Cubic V4FeW3 from first principles

V4FeW3 was modelled from VW (Pm-3m) by replacing 25% of the W by Fe in an ordered pattern.

Method
Our DFT code relaxed the cell in r2SCAN, with our DFT code's soft PAW datasets, plane waves to 500 eV, Gaussian smearing of 0.1 eV. That geometry also served for PBEsol+SOC (VASP). A copy was also relaxed with the hybrid HSE06 (our DFT code) and PBEsol (our DFT code).

Computing times, on virtual CPUs of a shared AMD EPYC server
Method | k-points | One run
r2SCAN (our DFT code) | 8×8×8 | 31 s on 1 CPU
PBEsol (our DFT code) | 8×8×8 | 16 s on 1 CPU
PBEsol+SOC (VASP) | 8×8×8 | not given
SCAN (VASP) | 8×8×8 | not given
OFR2 (VASP) | 8×8×8 | not given
HSE06 (our DFT code) | 7×7×7 | 34 s on 6 CPUs
HISS (our DFT code) | 7×7×7 | 36 s on 6 CPUs
RPA@PBEsol (VASP) | n/a | not given
One run is the wall time to compute the 8-atom cell from scratch, at fixed geometry with those k-points, plus any analysis of its bands, orbitals and charges, which differs between methods. The RPA's time for a cell covers about twenty starts of its program, on the primitive cell and several k-meshes, which count as one run.

The properties listed below are for a state with no moment on Fe. HSE06 tends to make a metal's bands too wide and its moments too large, so a GGA is often nearer to measurement. The density of states is a broadened average over interpolated bands, and can be 20% or more from the value at the Fermi level itself.

Properties
Formation energy (eV/atom): r2SCAN gives −0.023, HSE06 gives 0.046, PBEsol gives −0.091
Volume per atom (Å³): r2SCAN gives 13.77, HSE06 gives 13.68, PBEsol gives 13.53
Bulk modulus (GPa): HSE06 gives 264, PBEsol gives 261
Density of states within 0.4 eV of E_F (states/eV per atom): r2SCAN gives 0.57, HSE06 gives 0.40, PBEsol gives 0.65, PBEsol+SOC gives 0.68
Shear modulus (GPa): PBEsol gives 113
Debye temperature from elasticity (K): PBEsol gives 420

It has no band gap in r2SCAN, and the states at the Fermi level are mainly V d and W d. It has none in HSE06 or HISS either. The machine-learned potential PET-OMat-S disagrees on the shear modulus, giving 82 GPa.

Stability
At 0 K, r2SCAN finds no imaginary vibration at the zone centre. The RPA's numerical error is about 5 meV per atom in a crystal with a clear gap and 15 in one without (40 in a magnetic metal), or at times three times that, so it doesn't resolve smaller differences. Its formation energies count from magnetic elements whose own energies can be 0.1 to 0.2 eV per atom off. Between two structures, the frozen 4f shell of W can add up to 5 meV per atom for each 1% by which their volumes differ. In RPA@PBEsol (VASP), at the r2SCAN geometry and so with some strain energy, this crystal's formation energy from the elements is −0.058 eV/atom, and its energy of mixing from VW and VFe in the Pm-3m structure is −13.7 meV/atom.

Structure
{"space_group": "Im-3m (No. 229)", "abc_angstrom": [6.04, 6.04, 6.04], "angles": [90, 90, 90], "sites": [["V", "8c", 0.25, 0.25, 0.25], ["Fe", "2a", 0, 0, 0], ["W", "6b", 0, 0, 0.5]]}